Crystal record: HfCu (Pmma)

This crystal was derived from HfPd (Pmma) by replacing Pd by Cu.

How was it computed?
We optimised the atoms and lattice with plane-wave r2SCAN in our DFT code, keeping the symmetry. For comparison we relaxed it with the hybrid HSE06 (our DFT code).

Computing times, on virtual CPUs of a shared AMD EPYC server
Method | k-points | One run
r2SCAN (our DFT code) | 9×13×8 | 61 s on 1 CPU
r2SCAN+SOC (our DFT code) | 9×13×8 | 84 s on 2 CPUs
HSE03+SOC (our DFT code) | 7×11×7 | 74 s on 16 CPUs
HSE06 (our DFT code) | 7×11×7 | 43 s on 6 CPUs
One run is the wall time to compute the 4-atom cell from scratch, at fixed geometry with those k-points, plus any analysis of its bands, orbitals and charges, which differs between methods.

The plasma energy is the unscreened one, from the bands' slopes on the Fermi surface, which was sampled on a fine grid of its own, and not on the k-mesh. It is not the plasmon's energy, which is shifted by transitions between bands. Among metals that have been measured, Drude fits to optical data mostly come within 10% of such values for simple and noble metals. They are up to about 40% lower for transition metals and their compounds, and lower still for strongly correlated ones. The mean over directions is a root mean square. Spin-orbit coupling can matter with Hf: in tests on metals with 5d elements, it lowered the plasma energy by 5% typically and 17% at most. The product ρλ of resistivity and mean free path follows from the Fermi surface alone, which was sampled on a fine grid of its own, and not on the k-mesh. It assumes one mean free path λ for all electrons, and gives neither ρ nor λ by itself. The smaller it is, the less resistivity a thin film's or wire's surfaces add. As a guide to real films it is rough: among metals that have been measured, fits to resistivity against thickness match it for some, and are larger for most, at times tenfold. The mean over directions is a harmonic one. Spin-orbit coupling can matter with Hf: in tests on W and Pt, it raised ρλ by 10 to 25%. HSE06 tends to make a metal's bands too wide and its moments too large, so a GGA is often nearer to measurement.

Where are the atoms?
The crystal is orthorhombic (Pmma). Its primitive cell in fractional coordinates:
a, b, c = 4.464, 3.205, 4.654 Å; α, β, γ = 90°, 90°, 90°
Cu 0.75 0.5 0.6994
Cu 0.25 0.5 0.3006
Hf 0.75 0 0.2331
Hf 0.25 0 0.7669

What does the calculation predict?
Property | Method and value
Formation energy (eV/atom) | r2SCAN gives −0.083, HSE06 gives −0.015
Volume per atom (Å³) | r2SCAN gives 16.65, HSE06 gives 17.04
Drude plasma energy (mean over directions), in eV | r2SCAN gives 4.02
Resistivity times mean free path, ρλ (mean over directions), in 10⁻¹⁶ Ω m² | r2SCAN gives 9.4

It has no band gap in r2SCAN, and the states at the Fermi level are mainly Hf d. It has none in HSE03+SOC or HSE06 either. VdW-DF2 in the program VASP has no result, as its relaxation didn't settle in 14 steps.

What is known of its stability?
At 0 K, PBEsol in our DFT code finds an imaginary vibration in a supercell of 96 atoms, which may only come from too few k-points. The machine-learned potential PET-OMAD-S relaxes the crystal into a higher symmetry, or very nearly so.